Trigonal CrCoCl6 from first principles

CrCoCl6 was modelled from CrFeCl6 (R3; itself made from FeCl3 by substitution) by replacing Fe by Co.

The geometry is from rev-vdW-DF2 (VASP, 500 eV cutoff) under symmetry constraints. Single-point runs followed with LDA (GPAW).

Computing times, on virtual CPUs of a shared server
Method | k-points | One run
rev-vdW-DF2 (VASP) | 8×8×8 | not given
LDA (GPAW) | 8×8×8 | 5.2 min on 6 CPUs
One run is the wall time to compute the 8-atom cell from scratch, at fixed geometry with those k-points, plus any analysis of its bands, orbitals and charges, which differs between methods.

Bulk CrCoCl6 was computed with one antiparallel order, which can lower its symmetry. At its relaxed geometry under rev-vdW-DF2, the parallel order ends within 15 meV per magnetic atom, so the true order is left open.

The crystal is trigonal, R3 (No. 146, hexagonal axes), with a = 5.829 Å, c = 16.947 Å. Its sites are Cl 9b (0.6531, 0.0113, 0.0765), 9b (0.0253, 0.3429, 0.2568); Cr 3a (0, 0, 0.3337); Co 3a (0, 0, 0.6665). Cr has 6 Cl at 2.33 Å; Co has 6 Cl at 2.25 Å.

Property | rev-vdW-DF2 | LDA
Band gap (eV) | 1.01 | 0.84
Formation energy (eV/atom) | −1.039 | n/a
Spin moment per atom (μB) | 0.38 | 0.38
Volume per atom (Å³) | 20.78 | n/a

In rev-vdW-DF2 the valence edge is mainly Cr d, Cl p and Co d; the conduction edge is mainly Co d and Cl p. Local-orbital LDA in the program SIESTA disagrees on the volume per atom, giving 18.51 Å³. Local-orbital LDA in the program CP2K has no result, as it didn't converge within the allowed steps.